Relaxed structures: Ba2SiO4

Biaxial strain was applied to Ba2SiO4 in the (100) plane. Positive strain is tensile. Indices refer to the conventional cell of the ordered crystal (P21/m). The atoms and the rest of the lattice relaxed, so that the only stress is the imposed one.

Ba2SiO4 (P21/m), relaxed in HSE06 (VASP):
{"group": "P2_1/m", "cell": {"a": 5.838, "b": 5.724, "c": 7.781, "beta": 103.27}, "sites": [["Ba", "2e", 0.2176, 0.75, 0.0224], ["Ba", "2e", 0.2609, 0.75, 0.534], ["O", "2e", 0.3344, 0.25, 0.9931], ["O", "2e", 0.434, 0.25, 0.67], ["O", "4f", 0.0552, 0.0218, 0.7289], ["Si", "2e", 0.2262, 0.25, 0.7801]]}

Ba2SiO4 (P21/m), relaxed in PBEsol (GPAW):
{"group": "P2_1/m", "cell": {"a": 5.799, "b": 5.705, "c": 7.701, "beta": 105.16}, "sites": [["Ba", "2e", 0.2118, 0.75, 0.0252], ["Ba", "2e", 0.2737, 0.75, 0.5454], ["O", "2e", 0.3388, 0.25, 0.0017], ["O", "2e", 0.4285, 0.25, 0.6678], ["O", "4f", 0.0449, 0.019, 0.7279], ["Si", "2e", 0.2218, 0.25, 0.7813]]}

Ba2SiO4 (P21/m), relaxed in r2SCAN (VASP):
{"group": "P2_1/m", "cell": {"a": 5.796, "b": 5.75, "c": 7.713, "beta": 105.75}, "sites": [["Ba", "2e", 0.2086, 0.75, 0.0231], ["Ba", "2e", 0.2796, 0.75, 0.5489], ["O", "2e", 0.3386, 0.25, 0.9999], ["O", "2e", 0.4276, 0.25, 0.6706], ["O", "4f", 0.0469, 0.0222, 0.7269], ["Si", "2e", 0.2217, 0.25, 0.7808]]}

Ba2SiO4 (P21/m), relaxed in LAK (VASP):
{"group": "P2_1/m", "cell": {"a": 5.852, "b": 5.778, "c": 7.806, "beta": 104.85}, "sites": [["Ba", "2e", 0.2109, 0.75, 0.0227], ["Ba", "2e", 0.2752, 0.75, 0.5436], ["O", "2e", 0.335, 0.25, 0.9949], ["O", "2e", 0.4285, 0.25, 0.6709], ["O", "4f", 0.0511, 0.0232, 0.7275], ["Si", "2e", 0.2226, 0.25, 0.7798]]}

Ba2SiO4 (P21/m), -1.2% biaxial strain in the (100) plane, relaxed in HSE06 (VASP):
{"group": "P2_1/m", "cell": {"a": 5.903, "b": 5.655, "c": 7.685, "beta": 103.21}, "sites": [["Ba", "2e", 0.2206, 0.75, 0.0267], ["Ba", "2e", 0.2609, 0.75, 0.5339], ["O", "2e", 0.3379, 0.25, 0.9958], ["O", "2e", 0.4279, 0.25, 0.6663], ["O", "4f", 0.0554, 0.02, 0.7311], ["Si", "2e", 0.2258, 0.25, 0.7812]]}

Ba2SiO4 (P21/m), -1.2% biaxial strain in the (100) plane, relaxed in PBEsol (GPAW):
{"group": "P2_1/m", "cell": {"a": 5.865, "b": 5.637, "c": 7.607, "beta": 105.16}, "sites": [["Ba", "2e", 0.2149, 0.75, 0.0296], ["Ba", "2e", 0.2736, 0.75, 0.5454], ["O", "2e", 0.3426, 0.25, 0.0049], ["O", "2e", 0.4231, 0.25, 0.6646], ["O", "4f", 0.0456, 0.0174, 0.7299], ["Si", "2e", 0.2219, 0.25, 0.7827]]}

Ba2SiO4 (P21/m), -1.2% biaxial strain in the (100) plane, relaxed in r2SCAN (VASP):
{"group": "P2_1/m", "cell": {"a": 5.864, "b": 5.681, "c": 7.62, "beta": 105.75}, "sites": [["Ba", "2e", 0.2117, 0.75, 0.0277], ["Ba", "2e", 0.2792, 0.75, 0.5489], ["O", "2e", 0.3425, 0.25, 0.0032], ["O", "2e", 0.4222, 0.25, 0.6675], ["O", "4f", 0.048, 0.0205, 0.729], ["Si", "2e", 0.222, 0.25, 0.7822]]}

Ba2SiO4 (P21/m), -2.4% biaxial strain in the (100) plane, relaxed in HSE06 (VASP):
{"group": "P2_1/m", "cell": {"a": 5.968, "b": 5.586, "c": 7.592, "beta": 103.18}, "sites": [["Ba", "2e", 0.2235, 0.75, 0.0308], ["Ba", "2e", 0.2609, 0.75, 0.5336], ["O", "2e", 0.3413, 0.25, 0.9987], ["O", "2e", 0.4224, 0.25, 0.6629], ["O", "4f", 0.0561, 0.0182, 0.7332], ["Si", "2e", 0.2257, 0.25, 0.7824]]}

Ba2SiO4 (P21/m), -2.4% biaxial strain in the (100) plane, relaxed in PBEsol (GPAW):
{"group": "P2_1/m", "cell": {"a": 5.937, "b": 5.568, "c": 7.515, "beta": 105.09}, "sites": [["Ba", "2e", 0.2183, 0.75, 0.0342], ["Ba", "2e", 0.2726, 0.75, 0.5446], ["O", "2e", 0.3465, 0.25, 0.0081], ["O", "2e", 0.4179, 0.25, 0.6614], ["O", "4f", 0.0472, 0.0156, 0.7321], ["Si", "2e", 0.2225, 0.25, 0.7841]]}

Ba2SiO4 (P21/m), -2.4% biaxial strain in the (100) plane, relaxed in r2SCAN (VASP):
{"group": "P2_1/m", "cell": {"a": 5.94, "b": 5.612, "c": 7.528, "beta": 105.64}, "sites": [["Ba", "2e", 0.2155, 0.75, 0.0325], ["Ba", "2e", 0.2774, 0.75, 0.5477], ["O", "2e", 0.3462, 0.25, 0.0063], ["O", "2e", 0.4171, 0.25, 0.6644], ["O", "4f", 0.05, 0.0187, 0.7313], ["Si", "2e", 0.2227, 0.25, 0.7838]]}

Ba2SiO4 (P21/m), -3.6% biaxial strain in the (100) plane, relaxed in HSE06 (VASP):
{"group": "P2_1/m", "cell": {"a": 6.039, "b": 5.517, "c": 7.498, "beta": 103.09}, "sites": [["Ba", "2e", 0.2266, 0.75, 0.0351], ["Ba", "2e", 0.2602, 0.75, 0.5326], ["O", "2e", 0.3447, 0.25, 0.0015], ["O", "2e", 0.4173, 0.25, 0.6595], ["O", "4f", 0.0574, 0.0163, 0.7355], ["Si", "2e", 0.2259, 0.25, 0.7836]]}

Ba2SiO4 (P21/m), -3.6% biaxial strain in the (100) plane, relaxed in PBEsol (GPAW):
{"group": "P2_1/m", "cell": {"a": 6.015, "b": 5.5, "c": 7.422, "beta": 104.99}, "sites": [["Ba", "2e", 0.2218, 0.75, 0.039], ["Ba", "2e", 0.2711, 0.75, 0.5431], ["O", "2e", 0.3505, 0.25, 0.0112], ["O", "2e", 0.413, 0.25, 0.6582], ["O", "4f", 0.0493, 0.0137, 0.7346], ["Si", "2e", 0.2233, 0.25, 0.7857]]}

Ba2SiO4 (P21/m), -3.6% biaxial strain in the (100) plane, relaxed in r2SCAN (VASP):
{"group": "P2_1/m", "cell": {"a": 6.022, "b": 5.543, "c": 7.436, "beta": 105.51}, "sites": [["Ba", "2e", 0.2193, 0.75, 0.0377], ["Ba", "2e", 0.2754, 0.75, 0.5461], ["O", "2e", 0.3501, 0.25, 0.0096], ["O", "2e", 0.4122, 0.25, 0.6612], ["O", "4f", 0.0525, 0.0168, 0.7339], ["Si", "2e", 0.2237, 0.25, 0.7855]]}

Ba2SiO4 (P21/m), -3.6% biaxial strain in the (100) plane, relaxed in LAK (VASP):
{"group": "P2_1/m", "cell": {"a": 6.08, "b": 5.572, "c": 7.523, "beta": 104.44}, "sites": [["Ba", "2e", 0.2219, 0.75, 0.037], ["Ba", "2e", 0.2705, 0.75, 0.5399], ["O", "2e", 0.3463, 0.25, 0.0038], ["O", "2e", 0.4129, 0.25, 0.661], ["O", "4f", 0.0561, 0.0178, 0.7348], ["Si", "2e", 0.2242, 0.25, 0.7842]]}

Ba2SiO4 (P21/m), -3.6% biaxial strain in the (100) plane, other dimensions held, relaxed in HSE06 (VASP):
{"group": "P2_1/m", "cell": {"a": 5.825, "b": 5.517, "c": 7.5, "beta": 102.76}, "sites": [["Ba", "2e", 0.2221, 0.75, 0.0326], ["Ba", "2e", 0.2679, 0.75, 0.5393], ["O", "2e", 0.3356, 0.25, 0.0003], ["O", "2e", 0.4193, 0.25, 0.661], ["O", "4f", 0.0455, 0.0164, 0.733], ["Si", "2e", 0.2186, 0.25, 0.782]]}

Ba2SiO4 (P21/m), -3.6% biaxial strain in the (100) plane, other dimensions held, relaxed in PBEsol (GPAW):
{"group": "P2_1/m", "cell": {"a": 5.785, "b": 5.5, "c": 7.423, "beta": 104.64}, "sites": [["Ba", "2e", 0.2175, 0.75, 0.0345], ["Ba", "2e", 0.2816, 0.75, 0.5508], ["O", "2e", 0.3393, 0.25, 0.0087], ["O", "2e", 0.4157, 0.25, 0.6596], ["O", "4f", 0.0357, 0.0136, 0.7303], ["Si", "2e", 0.2145, 0.25, 0.7825]]}

Ba2SiO4 (P21/m), -3.6% biaxial strain in the (100) plane, other dimensions held, relaxed in r2SCAN (VASP):
{"group": "P2_1/m", "cell": {"a": 5.78, "b": 5.543, "c": 7.436, "beta": 105.25}, "sites": [["Ba", "2e", 0.2142, 0.75, 0.0324], ["Ba", "2e", 0.288, 0.75, 0.5544], ["O", "2e", 0.3388, 0.25, 0.0066], ["O", "2e", 0.4154, 0.25, 0.6626], ["O", "4f", 0.0382, 0.0167, 0.7288], ["Si", "2e", 0.2145, 0.25, 0.7815]]}
